Relaxed structures: Y4PdNi

Films of Y4PdNi with (001) faces were cut to different thicknesses. Each has the bulk's composition, and bare surfaces. Indices refer to the conventional cell of the ordered crystal (C2/c). The in-plane lattice was held at the bulk's, and all atoms relaxed.

Y4PdNi (C2/c), relaxed in PBEsol:
{"group": "C2/c", "cell": {"a": 8.733, "b": 13.164, "c": 6.158, "beta": 123.89}, "sites": [["Ni", "4e", 0, 0.0021, 0.25], ["Pd", "4e", 0, 0.3652, 0.25], ["Y", "8f", 0.1278, 0.1809, 0.6022], ["Y", "8f", 0.2093, 0.4384, 0.7819]]}

Y4PdNi (C2/c), relaxed in r2SCAN+rVV10:
{"group": "C2/c", "cell": {"a": 8.844, "b": 13.27, "c": 6.275, "beta": 124.82}, "sites": [["Ni", "4e", 0, 0.0025, 0.25], ["Pd", "4e", 0, 0.3654, 0.25], ["Y", "8f", 0.1279, 0.1809, 0.6037], ["Y", "8f", 0.2095, 0.4383, 0.7822]]}

The (001) surface of Y4PdNi (C2/c), 5.1 Å film, relaxed in r2SCAN:
12
Lattice="8.0195 0.0164 0 -3.1048 7.3942 0 0 0 17.0654" pbc="T T F"
Y 2.95 3.779 6.618
Y -2.555 6.575 7.14
Y 6.626 2.026 7.198
Pd 2.555 6.58 7.39
Ni 1.148 2.08 7.804
Y 3.47 1.008 8.436
Y 0.395 4.82 8.629
Ni 2.716 3.748 9.262
Pd -1.795 6.642 9.675
Y 5.259 3.818 9.867
Y 3.315 6.646 9.925
Y 0.915 2.048 10.447

The (001) surface of Y4PdNi (C2/c), 5.1 Å film, relaxed in PBEsol:
12
Lattice="7.8984 0.0009 0 -3.0719 7.2765 0 0 0 17.0654" pbc="T T F"
Y 2.949 3.651 6.625
Y -2.526 6.47 7.149
Y 6.479 1.959 7.229
Pd 2.51 6.427 7.382
Ni 1.117 2.028 7.827
Y 3.422 0.978 8.531
Y 0.373 4.745 8.534
Ni 2.679 3.695 9.238
Pd -1.786 6.573 9.683
Y 5.215 3.765 9.836
Y 3.249 6.529 9.917
Y 0.846 2.072 10.441

The (001) surface of Y4PdNi (C2/c), 5.1 Å film, relaxed in r2SCAN+rVV10:
12
Lattice="7.9727 0.0177 0 -3.0854 7.3515 0 0 0 17.0654" pbc="T T F"
Y 2.843 3.718 6.56
Y -2.566 6.466 7.124
Y 6.59 2.011 7.192
Pd 2.53 6.491 7.421
Ni 1.126 2.032 7.85
Y 3.462 0.993 8.404
Y 0.381 4.802 8.661
Ni 2.717 3.763 9.216
Pd -1.772 6.656 9.644
Y 5.226 3.801 9.874
Y 3.324 6.68 9.941
Y 1.001 2.077 10.505

The (001) surface of Y4PdNi (C2/c), 7.7 Å film, relaxed in r2SCAN:
18
Lattice="8.0195 0.0164 0 -3.1048 7.3942 0 0 0 19.6209" pbc="T T F"
Pd 2.707 6.584 6.84
Y 3.262 3.758 6.969
Y -2.319 6.963 6.978
Y 6.408 1.968 7.262
Ni 1.145 2.202 7.715
Y 0.323 4.776 8.139
Y 3.434 0.992 9.174
Y 3.295 6.337 9.447
Ni 2.423 3.637 9.81
Pd -1.705 6.375 9.81
Y 0.275 1.784 10.174
Y 5.253 3.735 10.446
Y 0.557 5.129 11.482
Ni 3.248 5.373 11.906
Y 5.511 0.615 12.359
Y -2.486 6.711 12.643
Y 2.638 2.817 12.652
Pd -0.181 2.229 12.781

The (001) surface of Y4PdNi (C2/c), 7.7 Å film, relaxed in PBEsol:
18
Lattice="7.8984 0.0009 0 -3.0719 7.2765 0 0 0 19.6209" pbc="T T F"
Pd 2.615 6.506 6.895
Y 3.265 3.725 7.023
Y -2.308 6.853 7.016
Y 6.32 1.97 7.32
Ni 1.178 2.185 7.737
Y 0.323 4.738 8.149
Y 3.407 0.95 9.164
Y 3.226 6.233 9.469
Ni 2.398 3.559 9.81
Pd -1.705 6.281 9.81
Y 0.257 1.757 10.151
Y 5.194 3.645 10.457
Y 0.506 5.012 11.472
Ni 3.19 5.218 11.884
Y 5.389 0.565 12.301
Y 2.583 2.697 12.598
Y -2.467 6.613 12.605
Pd -0.232 2.214 12.726

The (001) surface of Y4PdNi (C2/c), 7.7 Å film, relaxed in r2SCAN+rVV10:
18
Lattice="7.9727 0.0177 0 -3.0854 7.3515 0 0 0 19.6209" pbc="T T F"
Pd 2.659 6.562 6.854
Y 3.248 3.744 6.952
Y -2.296 6.919 6.964
Y 6.376 1.974 7.263
Ni 1.153 2.189 7.726
Y 0.322 4.757 8.141
Y 3.427 0.982 9.165
Y 3.286 6.301 9.444
Ni 2.414 3.614 9.81
Pd -1.694 6.339 9.81
Y 0.278 1.765 10.177
Y 5.233 3.704 10.456
Y 0.547 5.096 11.48
Ni 3.235 5.33 11.895
Y 5.466 0.602 12.358
Y 2.618 2.795 12.669
Y -2.463 6.667 12.657
Pd -0.207 2.241 12.767

The (001) surface of Y4PdNi (C2/c), 10.2 Å film, relaxed in r2SCAN:
24
Lattice="8.0195 0.0164 0 -3.1048 7.3942 0 0 0 22.1763" pbc="T T F"
Y 6.627 2.408 6.734
Y 3.182 4.303 6.82
Ni 1.216 2.526 7.483
Y -2.512 6.938 7.488
Pd 2.781 7.088 7.618
Y 3.581 1.362 8.354
Y 0.42 5.034 8.39
Ni 2.501 3.84 9.708
Y 0.215 1.859 9.805
Y 5.283 4.195 10.033
Pd -0.947 6.811 10.021
Y 2.691 6.67 10.384
Y 3.106 2.071 11.793
Y 0.514 4.547 12.143
Pd 6.745 1.93 12.156
Y -2.437 6.866 12.371
Ni 3.296 4.901 12.469
Y 5.377 3.707 13.786
Y 2.217 7.379 13.823
Pd 3.017 1.653 14.558
Y 0.29 1.786 14.688
Ni 4.582 6.215 14.693
Y 2.615 4.438 15.356
Y -0.83 6.333 15.442

The (001) surface of Y4PdNi (C2/c), 10.2 Å film, relaxed in PBEsol:
24
Lattice="7.8984 0.0009 0 -3.0719 7.2765 0 0 0 22.1763" pbc="T T F"
Y 6.598 2.367 6.766
Y 3.251 4.222 6.918
Ni 1.296 2.477 7.55
Y -2.34 6.862 7.488
Pd 2.855 6.979 7.666
Y 3.65 1.334 8.445
Y 0.451 4.953 8.411
Ni 2.475 3.771 9.741
Y 0.19 1.8 9.803
Y 5.247 4.131 10.055
Pd -0.855 6.705 10.082
Y 2.657 6.535 10.408
Y 3.037 2.049 11.769
Pd 6.548 1.88 12.094
Y 0.446 4.453 12.121
Ni 3.218 4.813 12.435
Y -2.396 6.784 12.373
Y 2.043 7.25 13.731
Y 5.242 3.631 13.765
Pd 2.839 1.606 14.51
Ni 4.397 6.107 14.626
Y 0.135 1.722 14.689
Y 2.442 4.362 15.258
Y -0.904 6.218 15.411

The (001) surface of Y4PdNi (C2/c), 10.2 Å film, relaxed in r2SCAN+rVV10:
24
Lattice="7.9727 0.0177 0 -3.0854 7.3515 0 0 0 22.1763" pbc="T T F"
Y 6.632 2.405 6.718
Y 3.197 4.282 6.819
Ni 1.256 2.514 7.512
Y -2.437 6.904 7.475
Pd 2.822 7.051 7.65
Y 3.617 1.357 8.369
Y 0.439 5.006 8.398
Ni 2.487 3.817 9.726
Y 0.196 1.828 9.797
Y 5.264 4.189 10.035
Pd -0.894 6.776 10.05
Y 2.67 6.634 10.41
Y 3.095 2.059 11.767
Pd 6.659 1.916 12.126
Y 0.5 4.504 12.142
Y -2.404 6.847 12.379
Ni 3.278 4.875 12.451
Y 5.326 3.686 13.779
Y 2.148 7.335 13.807
Pd 2.943 1.641 14.526
Y 0.229 1.771 14.701
Ni 4.509 6.178 14.664
Y 2.568 4.41 15.357
Y -0.867 6.288 15.458
